Relaxed structures: InAl2PAs2

Hydrostatic pressure was applied to InAl2PAs2. The atoms and the lattice relaxed at each pressure.

InAl2PAs2 (I-4m2), relaxed in r2SCAN (VASP):
{"group": "I-4m2", "cell": {"a": 4.06, "c": 17.255}, "sites": [["Al", "4e", 0, 0, 0.1743], ["As", "4f", 0, 0.5, 0.5946], ["In", "2b", 0, 0, 0.5], ["P", "2c", 0, 0.5, 0.25]]}

InAl2PAs2 (I-4m2), relaxed in MS2 (VASP):
{"group": "I-4m2", "cell": {"a": 4.05, "c": 17.276}, "sites": [["Al", "4e", 0, 0, 0.1744], ["As", "4f", 0, 0.5, 0.5944], ["In", "2b", 0, 0, 0.5], ["P", "2c", 0, 0.5, 0.25]]}

InAl2PAs2 (I-4m2), at 1 GPa, relaxed in r2SCAN (VASP):
{"group": "I-4m2", "cell": {"a": 4.043, "c": 17.177}, "sites": [["Al", "4e", 0, 0, 0.1744], ["As", "4f", 0, 0.5, 0.5946], ["In", "2b", 0, 0, 0.5], ["P", "2c", 0, 0.5, 0.25]]}

InAl2PAs2 (I-4m2), at 1 GPa, relaxed in PBEsol (VASP):
{"group": "I-4m2", "cell": {"a": 4.044, "c": 17.112}, "sites": [["Al", "4e", 0, 0, 0.1745], ["As", "4f", 0, 0.5, 0.5943], ["In", "2b", 0, 0, 0.5], ["P", "2c", 0, 0.5, 0.25]]}

InAl2PAs2 (I-4m2), at 1 GPa, relaxed in LDA (GPAW):
{"group": "I-4m2", "cell": {"a": 4.011, "c": 16.954}, "sites": [["Al", "4e", 0, 0, 0.1741], ["As", "4f", 0, 0.5, 0.5938], ["In", "2b", 0, 0, 0.5], ["P", "2c", 0, 0.5, 0.25]]}

InAl2PAs2 (I-4m2), at 1 GPa, relaxed in MS2 (VASP):
{"group": "I-4m2", "cell": {"a": 4.034, "c": 17.196}, "sites": [["Al", "4e", 0, 0, 0.1744], ["As", "4f", 0, 0.5, 0.5944], ["In", "2b", 0, 0, 0.5], ["P", "2c", 0, 0.5, 0.25]]}

InAl2PAs2 (I-4m2), at 2 GPa, relaxed in r2SCAN (VASP):
{"group": "I-4m2", "cell": {"a": 4.027, "c": 17.102}, "sites": [["Al", "4e", 0, 0, 0.1744], ["As", "4f", 0, 0.5, 0.5947], ["In", "2b", 0, 0, 0.5], ["P", "2c", 0, 0.5, 0.25]]}

InAl2PAs2 (I-4m2), at 2 GPa, relaxed in PBEsol (VASP):
{"group": "I-4m2", "cell": {"a": 4.027, "c": 17.032}, "sites": [["Al", "4e", 0, 0, 0.1745], ["As", "4f", 0, 0.5, 0.5944], ["In", "2b", 0, 0, 0.5], ["P", "2c", 0, 0.5, 0.25]]}

InAl2PAs2 (I-4m2), at 2 GPa, relaxed in LDA (GPAW):
{"group": "I-4m2", "cell": {"a": 3.995, "c": 16.878}, "sites": [["Al", "4e", 0, 0, 0.1741], ["As", "4f", 0, 0.5, 0.5939], ["In", "2b", 0, 0, 0.5], ["P", "2c", 0, 0.5, 0.25]]}

InAl2PAs2 (I-4m2), at 2 GPa, relaxed in MS2 (VASP):
{"group": "I-4m2", "cell": {"a": 4.018, "c": 17.118}, "sites": [["Al", "4e", 0, 0, 0.1744], ["As", "4f", 0, 0.5, 0.5945], ["In", "2b", 0, 0, 0.5], ["P", "2c", 0, 0.5, 0.25]]}

InAl2PAs2 (I-4m2), at 3 GPa, relaxed in r2SCAN (VASP):
{"group": "I-4m2", "cell": {"a": 4.011, "c": 17.031}, "sites": [["Al", "4e", 0, 0, 0.1744], ["As", "4f", 0, 0.5, 0.5947], ["In", "2b", 0, 0, 0.5], ["P", "2c", 0, 0.5, 0.25]]}

InAl2PAs2 (I-4m2), at 3 GPa, relaxed in PBEsol (VASP):
{"group": "I-4m2", "cell": {"a": 4.011, "c": 16.955}, "sites": [["Al", "4e", 0, 0, 0.1746], ["As", "4f", 0, 0.5, 0.5945], ["In", "2b", 0, 0, 0.5], ["P", "2c", 0, 0.5, 0.25]]}

InAl2PAs2 (I-4m2), at 3 GPa, relaxed in LDA (GPAW):
{"group": "I-4m2", "cell": {"a": 3.98, "c": 16.806}, "sites": [["Al", "4e", 0, 0, 0.1742], ["As", "4f", 0, 0.5, 0.594], ["In", "2b", 0, 0, 0.5], ["P", "2c", 0, 0.5, 0.25]]}

InAl2PAs2 (I-4m2), at 3 GPa, relaxed in MS2 (VASP):
{"group": "I-4m2", "cell": {"a": 4.003, "c": 17.044}, "sites": [["Al", "4e", 0, 0, 0.1745], ["As", "4f", 0, 0.5, 0.5945], ["In", "2b", 0, 0, 0.5], ["P", "2c", 0, 0.5, 0.25]]}
